Relaxed structures: Mn2FeAs

Biaxial strain was applied to Mn2FeAs in the (110) plane. Positive strain is tensile. The atoms and the rest of the lattice relaxed, so that the only stress is the imposed one.

Mn2FeAs (F-43m), spin-polarized, relaxed in LDA (GPAW):
{"group": "F-43m", "cell": {"a": 5.589}, "sites": [["As", "4d", 0.25, 0.25, 0.75], ["Fe", "4b", 0, 0, 0.5], ["Mn", "4a", 0, 0, 0], ["Mn", "4c", 0.25, 0.25, 0.25]]}

Mn2FeAs (F-43m), +1% biaxial strain in the (110) plane, spin-polarized, relaxed in PBEsol (VASP):
{"group": "Imm2", "cell": {"a": 3.951, "b": 4.026, "c": 5.693}, "sites": [["As", "2b", 0, 0.5, 0.2498], ["Fe", "2a", 0, 0, 0.5013], ["Mn", "2a", 0, 0, 0.999], ["Mn", "2b", 0, 0.5, 0.7498]]}

Mn2FeAs (F-43m), +2% biaxial strain in the (110) plane, spin-polarized, relaxed in PBEsol (VASP) (doubtful):
{"group": "Imm2", "cell": {"a": 3.917, "b": 4.065, "c": 5.749}, "sites": [["As", "2b", 0, 0.5, 0.7503], ["Fe", "2a", 0, 0, 0.4971], ["Mn", "2a", 0, 0, 0.0022], ["Mn", "2b", 0, 0.5, 0.2504]]}

Mn2FeAs (F-43m), +3% biaxial strain in the (110) plane, spin-polarized, relaxed in PBEsol (VASP) (doubtful):
{"group": "Imm2", "cell": {"a": 3.884, "b": 4.105, "c": 5.806}, "sites": [["As", "2b", 0, 0.5, 0.2495], ["Fe", "2a", 0, 0, 0.5045], ["Mn", "2a", 0, 0, 0.9966], ["Mn", "2b", 0, 0.5, 0.7494]]}

Mn2FeAs (F-43m), +3% biaxial strain in the (110) plane, spin-polarized, relaxed in LDA (GPAW):
{"group": "Imm2", "cell": {"a": 3.844, "b": 4.07, "c": 5.756}, "sites": [["As", "2b", 0, 0.5, 0.2493], ["Fe", "2a", 0, 0, 0.5044], ["Mn", "2a", 0, 0, 0.9969], ["Mn", "2b", 0, 0.5, 0.7493]]}

Mn2FeAs (F-43m), +3% biaxial strain in the (110) plane, other dimensions held, spin-polarized, relaxed in PBEsol (VASP) (doubtful):
{"group": "Imm2", "cell": {"a": 3.986, "b": 4.105, "c": 5.806}, "sites": [["As", "2b", 0, 0.5, 0.2498], ["Fe", "2a", 0, 0, 0.503], ["Mn", "2a", 0, 0, 0.9975], ["Mn", "2b", 0, 0.5, 0.7497]]}
